Relaxed structures: Si3N4

In Si3N4, one Si atom in 12 (6-fold site) was replaced by B, Al or Bi. All runs used one cell of 28 atoms, in which the atoms and the lattice relaxed.

B substituting for Si (6-fold site) in Si3N4 (Fd-3m), 1 in 12, spin-polarized, relaxed in PBE (VASP):
28
Lattice="0.0227 -3.8714 -3.8664 0.0249 -3.9275 3.9225 -7.7896 0.0476 -0.0022" pbc="T T T"
Si -3.872 -3.861 -3.844
Si -0.885 -4.847 -2.864
N -4.815 -2.835 -2.814
Si -1.934 -1.927 -1.92
N -0.991 -4.91 -1.005
Si -4.886 -2.938 -0.998
N -4.929 -1.007 -1.03
Si -2.878 -4.855 -0.942
N -4.769 -4.816 -0.881
N -2.941 -2.972 -0.887
N -6.718 -2.803 -0.871
Si -6.785 -0.961 -0.909
N -0.894 -0.909 -0.893
N -6.848 -6.805 -0.787
Si 0.009 -3.862 0.031
B -7.173 -6.291 0.604
N -4.765 -3.018 0.945
N -6.863 -1.091 0.913
N -0.776 -6.836 0.956
N -6.767 -4.931 1.042
Si -4.819 -4.933 1.005
N -2.919 -4.822 0.951
Si -2.911 -2.925 0.988
N -2.824 -1.025 1.04
N -1.038 -2.883 1.061
Si -5.797 -1.983 1.959
Si -1 -2.986 2.895
N -2.837 -2.886 2.89

Al substituting for Si (6-fold site) in Si3N4 (Fd-3m), 1 in 12, spin-polarized, relaxed in PBE (VASP):
{"group": "P2/m", "cell": {"a": 5.502, "b": 5.549, "c": 7.823, "beta": 90.34}, "sites": [["Al", "1g", 0.5, 0, 0.5], ["N", "2m", 0.0151, 0, 0.2576], ["N", "2m", 0.4829, 0, 0.2487], ["N", "2n", 0.0154, 0.5, 0.2395], ["N", "2n", 0.4865, 0.5, 0.2423], ["N", "4o", 0.241, 0.2429, 0.491], ["N", "4o", 0.2492, 0.2659, 0.0071], ["Si", "1b", 0, 0.5, 0], ["Si", "1c", 0, 0, 0.5], ["Si", "1e", 0.5, 0.5, 0], ["Si", "2m", 0.2516, 0, 0.8767], ["Si", "2n", 0.2449, 0.5, 0.6244], ["Si", "4o", 0.2516, 0.25, 0.2501]]}

Bi substituting for Si (6-fold site) in Si3N4 (Fd-3m), 1 in 12, relaxed in PBE (VASP):
{"group": "P2/m", "cell": {"a": 5.683, "b": 5.624, "c": 7.948, "beta": 90.76}, "sites": [["Bi", "1d", 0.5, 0, 0], ["N", "2m", 0.0087, 0, 0.2454], ["N", "2m", 0.4681, 0, 0.2787], ["N", "2n", 0.0132, 0.5, 0.2661], ["N", "2n", 0.4849, 0.5, 0.2574], ["N", "4o", 0.2153, 0.2567, 0.0152], ["N", "4o", 0.2455, 0.2708, 0.4938], ["Si", "1a", 0, 0, 0], ["Si", "1f", 0, 0.5, 0.5], ["Si", "1h", 0.5, 0.5, 0.5], ["Si", "2m", 0.2545, 0, 0.6153], ["Si", "2n", 0.237, 0.5, 0.874], ["Si", "4o", 0.2398, 0.2538, 0.2591]]}
